Relaxed structures: GeSi3O8

A uniaxial stress strained GeSi3O8 along [100]. Positive strain is tensile. Indices refer to the conventional cell of the ordered crystal (C2). On the tetragonal axes of the simpler crystal in which Si and Ge aren't told apart, [100] is of the type <110>. The atoms and the rest of the lattice relaxed, so that the only stress is the imposed one.

GeSi3O8 (C2), -0.8% uniaxial strain along [100], relaxed in PBEsol (GPAW):
{"group": "C2", "cell": {"a": 7.022, "b": 7.078, "c": 6.97, "beta": 90.27}, "sites": [["Ge", "2b", 0, 0.1907, 0.5], ["O", "4c", 0.044, 0.3233, 0.2916], ["O", "4c", 0.0618, 0.6839, 0.1846], ["O", "4c", 0.175, 0.9478, 0.9333], ["O", "4c", 0.1953, 0.0432, 0.553], ["Si", "2a", 0, 0.8119, 0], ["Si", "4c", 0.1881, 0.5005, 0.2472]]}

GeSi3O8 (C2), -1.6% uniaxial strain along [100], relaxed in PBEsol (GPAW):
{"group": "C2", "cell": {"a": 6.965, "b": 7.086, "c": 6.97, "beta": 90.26}, "sites": [["Ge", "2b", 0, 0.1903, 0.5], ["O", "4c", 0.0419, 0.3229, 0.2911], ["O", "4c", 0.0596, 0.6844, 0.1854], ["O", "4c", 0.1767, 0.9485, 0.9346], ["O", "4c", 0.1964, 0.0423, 0.5528], ["Si", "2a", 0, 0.8125, 0], ["Si", "4c", 0.1864, 0.5005, 0.247]]}

GeSi3O8 (C2), -2.4% uniaxial strain along [100], relaxed in PBEsol (GPAW):
{"group": "C2", "cell": {"a": 6.909, "b": 7.094, "c": 6.971, "beta": 90.25}, "sites": [["Ge", "2b", 0, 0.1899, 0.5], ["O", "4c", 0.0398, 0.3225, 0.2906], ["O", "4c", 0.0574, 0.6849, 0.1861], ["O", "4c", 0.1783, 0.9492, 0.9358], ["O", "4c", 0.1975, 0.0414, 0.5526], ["Si", "2a", 0, 0.813, 0], ["Si", "4c", 0.1847, 0.5006, 0.2469]]}

GeSi3O8 (C2), -2.4% uniaxial strain along [100], other dimensions held, relaxed in PBEsol (GPAW):
{"group": "C2", "cell": {"a": 6.909, "b": 7.067, "c": 6.968, "beta": 90.27}, "sites": [["Ge", "2b", 0, 0.1892, 0.5], ["O", "4c", 0.0395, 0.3216, 0.2901], ["O", "4c", 0.0566, 0.6856, 0.1866], ["O", "4c", 0.1788, 0.9503, 0.9364], ["O", "4c", 0.1979, 0.0404, 0.5524], ["Si", "2a", 0, 0.8139, 0], ["Si", "4c", 0.1843, 0.5005, 0.2467]]}
